Relaxed structures: Sn3Ge4Si3

In Sn3Ge4Si3, every Ge atom was replaced by C or Pb. Each began in the structure of Sn3Ge4Si3, and the atoms and the lattice relaxed within its symmetry.

Sn3Ge4Si3 (Cm), relaxed in PBEsol (VASP):
{"group": "Cm", "cell": {"a": 21.396, "b": 4.147, "c": 5.856, "beta": 105.88}, "sites": [["Ge", "2a", 0.0084, 0.5, 0.2357], ["Ge", "2a", 0.0876, 0, 0.8253], ["Ge", "2a", 0.0996, 0.5, 0.6022], ["Ge", "2a", 0.2005, 0.5, 0.4746], ["Si", "2a", 0.3028, 0.5, 0.7779], ["Si", "2a", 0.4025, 0.5, 0.6785], ["Si", "2a", 0.4976, 0.5, 0], ["Sn", "2a", 0.1902, 0, 0.1965], ["Sn", "2a", 0.3009, 0, 0.0337], ["Sn", "2a", 0.4098, 0, 0.4257]]}
